Relaxed structures: Ti3Ta3C4N2

In Ti3Ta3C4N2, every Ta atom was replaced by Nb or Mo. Each began in the structure of Ti3Ta3C4N2, and the atoms and the lattice relaxed within its symmetry.

Ti3Ta3C4N2 (P4mm), relaxed in r2SCAN (our DFT code):
{"group": "P4mm", "cell": {"a": 3.095, "c": 13.121}, "sites": [["C", "1a", 0, 0, 0.1661], ["C", "1a", 0, 0, 0.5016], ["C", "1b", 0.5, 0.5, 0.3334], ["C", "1b", 0.5, 0.5, 0.9991], ["N", "1a", 0, 0, 0.8314], ["N", "1b", 0.5, 0.5, 0.6681], ["Ta", "1a", 0, 0, 0.0011], ["Ta", "1a", 0, 0, 0.3338], ["Ta", "1a", 0, 0, 0.6635], ["Ti", "1b", 0.5, 0.5, 0.1663], ["Ti", "1b", 0.5, 0.5, 0.4999], ["Ti", "1b", 0.5, 0.5, 0.8358]]}

Ti3Ta3C4N2 (P4mm), relaxed in PBEsol (our DFT code):
{"group": "P4mm", "cell": {"a": 3.078, "c": 13.035}, "sites": [["C", "1a", 0, 0, 0.166], ["C", "1a", 0, 0, 0.5015], ["C", "1b", 0.5, 0.5, 0.3336], ["C", "1b", 0.5, 0.5, 0.9991], ["N", "1a", 0, 0, 0.832], ["N", "1b", 0.5, 0.5, 0.6676], ["Ta", "1a", 0, 0, 0.0006], ["Ta", "1a", 0, 0, 0.3336], ["Ta", "1a", 0, 0, 0.6647], ["Ti", "1b", 0.5, 0.5, 0.1664], ["Ti", "1b", 0.5, 0.5, 0.5001], ["Ti", "1b", 0.5, 0.5, 0.8348]]}

Ti3Ta3C4N2 (P4mm), relaxed in SG4 (VASP):
{"group": "P4mm", "cell": {"a": 3.078, "c": 13.037}, "sites": [["C", "1a", 0, 0, 0.166], ["C", "1a", 0, 0, 0.5014], ["C", "1b", 0.5, 0.5, 0.3336], ["C", "1b", 0.5, 0.5, 0.9992], ["N", "1a", 0, 0, 0.832], ["N", "1b", 0.5, 0.5, 0.6676], ["Ta", "1a", 0, 0, 0.0005], ["Ta", "1a", 0, 0, 0.3336], ["Ta", "1a", 0, 0, 0.6648], ["Ti", "1b", 0.5, 0.5, 0.1664], ["Ti", "1b", 0.5, 0.5, 0.5001], ["Ti", "1b", 0.5, 0.5, 0.8348]]}

Ti3Ta3C4N2 (P4mm), relaxed in r2SCAN+SOC (our DFT code):
{"group": "P4mm", "cell": {"a": 3.095, "c": 13.117}, "sites": [["C", "1a", 0, 0, 0.1661], ["C", "1a", 0, 0, 0.5015], ["C", "1b", 0.5, 0.5, 0.3334], ["C", "1b", 0.5, 0.5, 0.999], ["N", "1a", 0, 0, 0.8314], ["N", "1b", 0.5, 0.5, 0.6681], ["Ta", "1a", 0, 0, 0.0011], ["Ta", "1a", 0, 0, 0.3338], ["Ta", "1a", 0, 0, 0.6635], ["Ti", "1b", 0.5, 0.5, 0.1663], ["Ti", "1b", 0.5, 0.5, 0.4999], ["Ti", "1b", 0.5, 0.5, 0.8358]]}

Ti3Ta3C4N2 (P4mm), relaxed in HSE06 (our DFT code):
{"group": "P4mm", "cell": {"a": 3.086, "c": 13.03}, "sites": [["C", "1a", 0, 0, 0.1659], ["C", "1a", 0, 0, 0.5019], ["C", "1b", 0.5, 0.5, 0.3336], ["C", "1b", 0.5, 0.5, 0.9987], ["N", "1a", 0, 0, 0.8323], ["N", "1b", 0.5, 0.5, 0.6676], ["Ta", "1a", 0, 0, 0.334], ["Ta", "1a", 0, 0, 0.6658], ["Ta", "1a", 0, 0, 0.9995], ["Ti", "1b", 0.5, 0.5, 0.166], ["Ti", "1b", 0.5, 0.5, 0.5011], ["Ti", "1b", 0.5, 0.5, 0.8338]]}

Ti3Ta3C4N2 (P4mm), relaxed in HISS (our DFT code):
{"group": "P4mm", "cell": {"a": 3.073, "c": 13.013}, "sites": [["C", "1a", 0, 0, 0.166], ["C", "1a", 0, 0, 0.5017], ["C", "1b", 0.5, 0.5, 0.3331], ["C", "1b", 0.5, 0.5, 0.9991], ["N", "1a", 0, 0, 0.8315], ["N", "1b", 0.5, 0.5, 0.6684], ["Ta", "1a", 0, 0, 0.3345], ["Ta", "1a", 0, 0, 0.6646], ["Ta", "1a", 0, 0, 0.9993], ["Ti", "1b", 0.5, 0.5, 0.1654], ["Ti", "1b", 0.5, 0.5, 0.501], ["Ti", "1b", 0.5, 0.5, 0.8355]]}

Ti3Nb3C4N2 (P4mm), relaxed in PBEsol (our DFT code):
{"group": "P4mm", "cell": {"a": 3.081, "c": 13.05}, "sites": [["C", "1a", 0, 0, 0.166], ["C", "1a", 0, 0, 0.5014], ["C", "1b", 0.5, 0.5, 0.3338], ["C", "1b", 0.5, 0.5, 0.9991], ["N", "1a", 0, 0, 0.8323], ["N", "1b", 0.5, 0.5, 0.6672], ["Nb", "1a", 0, 0, 0.0008], ["Nb", "1a", 0, 0, 0.3334], ["Nb", "1a", 0, 0, 0.6647], ["Ti", "1b", 0.5, 0.5, 0.1665], ["Ti", "1b", 0.5, 0.5, 0.5005], ["Ti", "1b", 0.5, 0.5, 0.8343]]}

Ti3Nb3C4N2 (P4mm), relaxed in SG4 (VASP):
{"group": "P4mm", "cell": {"a": 3.077, "c": 13.037}, "sites": [["C", "1a", 0, 0, 0.166], ["C", "1a", 0, 0, 0.5014], ["C", "1b", 0.5, 0.5, 0.3338], ["C", "1b", 0.5, 0.5, 0.9992], ["N", "1a", 0, 0, 0.8323], ["N", "1b", 0.5, 0.5, 0.6671], ["Nb", "1a", 0, 0, 0.0008], ["Nb", "1a", 0, 0, 0.3334], ["Nb", "1a", 0, 0, 0.6648], ["Ti", "1b", 0.5, 0.5, 0.1665], ["Ti", "1b", 0.5, 0.5, 0.5005], ["Ti", "1b", 0.5, 0.5, 0.8344]]}

Ti3Nb3C4N2 (P4mm), relaxed in r2SCAN+SOC (our DFT code):
{"group": "P4mm", "cell": {"a": 3.103, "c": 13.147}, "sites": [["C", "1a", 0, 0, 0.1661], ["C", "1a", 0, 0, 0.5015], ["C", "1b", 0.5, 0.5, 0.3337], ["C", "1b", 0.5, 0.5, 0.9989], ["N", "1a", 0, 0, 0.8318], ["N", "1b", 0.5, 0.5, 0.6675], ["Nb", "1a", 0, 0, 0.0014], ["Nb", "1a", 0, 0, 0.3336], ["Nb", "1a", 0, 0, 0.6636], ["Ti", "1b", 0.5, 0.5, 0.1665], ["Ti", "1b", 0.5, 0.5, 0.5003], ["Ti", "1b", 0.5, 0.5, 0.8351]]}

Ti3Nb3C4N2 (P4mm), relaxed in HSE06 (our DFT code):
{"group": "P4mm", "cell": {"a": 3.087, "c": 13.029}, "sites": [["C", "1a", 0, 0, 0.1657], ["C", "1a", 0, 0, 0.5019], ["C", "1b", 0.5, 0.5, 0.3338], ["C", "1b", 0.5, 0.5, 0.9987], ["N", "1a", 0, 0, 0.8325], ["N", "1b", 0.5, 0.5, 0.6669], ["Nb", "1a", 0, 0, 0.3338], ["Nb", "1a", 0, 0, 0.6657], ["Nb", "1a", 0, 0, 0.9999], ["Ti", "1b", 0.5, 0.5, 0.1662], ["Ti", "1b", 0.5, 0.5, 0.5016], ["Ti", "1b", 0.5, 0.5, 0.8332]]}

Ti3Nb3C4N2 (P4mm), relaxed in HISS (our DFT code):
{"group": "P4mm", "cell": {"a": 3.077, "c": 12.992}, "sites": [["C", "1a", 0, 0, 0.1658], ["C", "1a", 0, 0, 0.5019], ["C", "1b", 0.5, 0.5, 0.3337], ["C", "1b", 0.5, 0.5, 0.9986], ["N", "1a", 0, 0, 0.8322], ["N", "1b", 0.5, 0.5, 0.6673], ["Nb", "1a", 0, 0, 0.3339], ["Nb", "1a", 0, 0, 0.6653], ["Nb", "1a", 0, 0, 0], ["Ti", "1b", 0.5, 0.5, 0.166], ["Ti", "1b", 0.5, 0.5, 0.5015], ["Ti", "1b", 0.5, 0.5, 0.8337]]}

Ti3Mo3C4N2 (P4mm), unstable to distortion according to a learned potential, relaxed in PBEsol (our DFT code):
{"group": "P4mm", "cell": {"a": 3.031, "c": 12.854}, "sites": [["C", "1a", 0, 0, 0.1678], ["C", "1a", 0, 0, 0.4985], ["C", "1b", 0.5, 0.5, 0.3336], ["C", "1b", 0.5, 0.5, 0], ["Mo", "1a", 0, 0, 0.0038], ["Mo", "1a", 0, 0, 0.3344], ["Mo", "1a", 0, 0, 0.6592], ["N", "1a", 0, 0, 0.8313], ["N", "1b", 0.5, 0.5, 0.6681], ["Ti", "1b", 0.5, 0.5, 0.1662], ["Ti", "1b", 0.5, 0.5, 0.5018], ["Ti", "1b", 0.5, 0.5, 0.8352]]}

Ti3Mo3C4N2 (P4mm), unstable to distortion according to a learned potential, relaxed in SG4 (VASP):
{"group": "P4mm", "cell": {"a": 3.029, "c": 12.85}, "sites": [["C", "1a", 0, 0, 0.1677], ["C", "1a", 0, 0, 0.4985], ["C", "1b", 0.5, 0.5, 0.3336], ["C", "1b", 0.5, 0.5, 0], ["Mo", "1a", 0, 0, 0.0039], ["Mo", "1a", 0, 0, 0.3344], ["Mo", "1a", 0, 0, 0.6594], ["N", "1a", 0, 0, 0.8314], ["N", "1b", 0.5, 0.5, 0.6678], ["Ti", "1b", 0.5, 0.5, 0.1662], ["Ti", "1b", 0.5, 0.5, 0.5017], ["Ti", "1b", 0.5, 0.5, 0.8353]]}

Ti3Mo3C4N2 (P4mm), unstable to distortion according to a learned potential, relaxed in r2SCAN+SOC (our DFT code):
{"group": "P4mm", "cell": {"a": 3.052, "c": 12.96}, "sites": [["C", "1a", 0, 0, 0.1684], ["C", "1a", 0, 0, 0.4979], ["C", "1b", 0.5, 0.5, 0.3336], ["C", "1b", 0.5, 0.5, 0.9999], ["Mo", "1a", 0, 0, 0.0052], ["Mo", "1a", 0, 0, 0.3352], ["Mo", "1a", 0, 0, 0.6565], ["N", "1a", 0, 0, 0.8307], ["N", "1b", 0.5, 0.5, 0.6687], ["Ti", "1b", 0.5, 0.5, 0.1661], ["Ti", "1b", 0.5, 0.5, 0.501], ["Ti", "1b", 0.5, 0.5, 0.8369]]}

Ti3Mo3C4N2 (P4mm), unstable to distortion according to a learned potential, relaxed in HSE06 (our DFT code):
{"group": "P4mm", "cell": {"a": 3.028, "c": 12.907}, "sites": [["C", "1a", 0, 0, 0.1694], ["C", "1a", 0, 0, 0.4966], ["C", "1b", 0.5, 0.5, 0.0003], ["C", "1b", 0.5, 0.5, 0.3336], ["Mo", "1a", 0, 0, 0.0054], ["Mo", "1a", 0, 0, 0.336], ["Mo", "1a", 0, 0, 0.6543], ["N", "1a", 0, 0, 0.8303], ["N", "1b", 0.5, 0.5, 0.6697], ["Ti", "1b", 0.5, 0.5, 0.1656], ["Ti", "1b", 0.5, 0.5, 0.5005], ["Ti", "1b", 0.5, 0.5, 0.8382]]}

Ti3Mo3C4N2 (P4mm), unstable to distortion according to a learned potential, relaxed in HISS (our DFT code):
{"group": "P4mm", "cell": {"a": 3.016, "c": 12.883}, "sites": [["C", "1a", 0, 0, 0.1702], ["C", "1a", 0, 0, 0.4954], ["C", "1b", 0.5, 0.5, 0.0005], ["C", "1b", 0.5, 0.5, 0.3336], ["Mo", "1a", 0, 0, 0.0059], ["Mo", "1a", 0, 0, 0.3364], ["Mo", "1a", 0, 0, 0.6524], ["N", "1a", 0, 0, 0.8305], ["N", "1b", 0.5, 0.5, 0.6711], ["Ti", "1b", 0.5, 0.5, 0.1655], ["Ti", "1b", 0.5, 0.5, 0.4997], ["Ti", "1b", 0.5, 0.5, 0.8388]]}

Ti3Mo3C4N2 (P4mm), held on the lattice of Ti3Ta3C4N2, relaxed in r2SCAN (our DFT code):
{"group": "P4mm", "cell": {"a": 3.095, "c": 13.121}, "sites": [["C", "1a", 0, 0, 0.1686], ["C", "1a", 0, 0, 0.4976], ["C", "1b", 0.5, 0.5, 0.0003], ["C", "1b", 0.5, 0.5, 0.3337], ["Mo", "1a", 0, 0, 0.0063], ["Mo", "1a", 0, 0, 0.3356], ["Mo", "1a", 0, 0, 0.6548], ["N", "1a", 0, 0, 0.8308], ["N", "1b", 0.5, 0.5, 0.668], ["Ti", "1b", 0.5, 0.5, 0.1663], ["Ti", "1b", 0.5, 0.5, 0.5003], ["Ti", "1b", 0.5, 0.5, 0.8378]]}

Ti3Mo3C4N2 (P4mm), held on the lattice of Ti3Ta3C4N2, relaxed in PBEsol (our DFT code):
{"group": "P4mm", "cell": {"a": 3.078, "c": 13.035}, "sites": [["C", "1a", 0, 0, 0.1681], ["C", "1a", 0, 0, 0.4981], ["C", "1b", 0.5, 0.5, 0.0003], ["C", "1b", 0.5, 0.5, 0.3336], ["Mo", "1a", 0, 0, 0.0051], ["Mo", "1a", 0, 0, 0.3349], ["Mo", "1a", 0, 0, 0.6572], ["N", "1a", 0, 0, 0.8311], ["N", "1b", 0.5, 0.5, 0.6677], ["Ti", "1b", 0.5, 0.5, 0.1663], ["Ti", "1b", 0.5, 0.5, 0.5013], ["Ti", "1b", 0.5, 0.5, 0.8364]]}

Ti3Mo3C4N2 (P4mm), held on the lattice of Ti3Ta3C4N2, relaxed in SG4 (VASP):
{"group": "P4mm", "cell": {"a": 3.078, "c": 13.036}, "sites": [["C", "1a", 0, 0, 0.1681], ["C", "1a", 0, 0, 0.4981], ["C", "1b", 0.5, 0.5, 0.0004], ["C", "1b", 0.5, 0.5, 0.3336], ["Mo", "1a", 0, 0, 0.005], ["Mo", "1a", 0, 0, 0.3349], ["Mo", "1a", 0, 0, 0.6573], ["N", "1a", 0, 0, 0.8311], ["N", "1b", 0.5, 0.5, 0.6676], ["Ti", "1b", 0.5, 0.5, 0.1664], ["Ti", "1b", 0.5, 0.5, 0.5011], ["Ti", "1b", 0.5, 0.5, 0.8365]]}

Ti3Mo3C4N2 (P4mm), held on the lattice of Ti3Ta3C4N2, relaxed in r2SCAN+SOC (our DFT code):
{"group": "P4mm", "cell": {"a": 3.095, "c": 13.117}, "sites": [["C", "1a", 0, 0, 0.1686], ["C", "1a", 0, 0, 0.4976], ["C", "1b", 0.5, 0.5, 0.0003], ["C", "1b", 0.5, 0.5, 0.3337], ["Mo", "1a", 0, 0, 0.0063], ["Mo", "1a", 0, 0, 0.3356], ["Mo", "1a", 0, 0, 0.6548], ["N", "1a", 0, 0, 0.8308], ["N", "1b", 0.5, 0.5, 0.668], ["Ti", "1b", 0.5, 0.5, 0.1663], ["Ti", "1b", 0.5, 0.5, 0.5003], ["Ti", "1b", 0.5, 0.5, 0.8377]]}

Ti3Mo3C4N2 (P4mm), held on the lattice of Ti3Ta3C4N2, relaxed in HSE06 (our DFT code):
{"group": "P4mm", "cell": {"a": 3.087, "c": 13.026}, "sites": [["C", "1a", 0, 0, 0.1695], ["C", "1a", 0, 0, 0.4965], ["C", "1b", 0.5, 0.5, 0.0005], ["C", "1b", 0.5, 0.5, 0.3338], ["Mo", "1a", 0, 0, 0.0063], ["Mo", "1a", 0, 0, 0.3362], ["Mo", "1a", 0, 0, 0.6535], ["N", "1a", 0, 0, 0.8307], ["N", "1b", 0.5, 0.5, 0.6687], ["Ti", "1b", 0.5, 0.5, 0.1659], ["Ti", "1b", 0.5, 0.5, 0.5001], ["Ti", "1b", 0.5, 0.5, 0.8383]]}

Ti3Mo3C4N2 (P4mm), held on the lattice of Ti3Ta3C4N2, relaxed in HISS (our DFT code):
{"group": "P4mm", "cell": {"a": 3.074, "c": 13.013}, "sites": [["C", "1a", 0, 0, 0.1703], ["C", "1a", 0, 0, 0.4951], ["C", "1b", 0.5, 0.5, 0.0008], ["C", "1b", 0.5, 0.5, 0.3338], ["Mo", "1a", 0, 0, 0.0069], ["Mo", "1a", 0, 0, 0.3366], ["Mo", "1a", 0, 0, 0.6514], ["N", "1a", 0, 0, 0.831], ["N", "1b", 0.5, 0.5, 0.6702], ["Ti", "1b", 0.5, 0.5, 0.1659], ["Ti", "1b", 0.5, 0.5, 0.4989], ["Ti", "1b", 0.5, 0.5, 0.839]]}
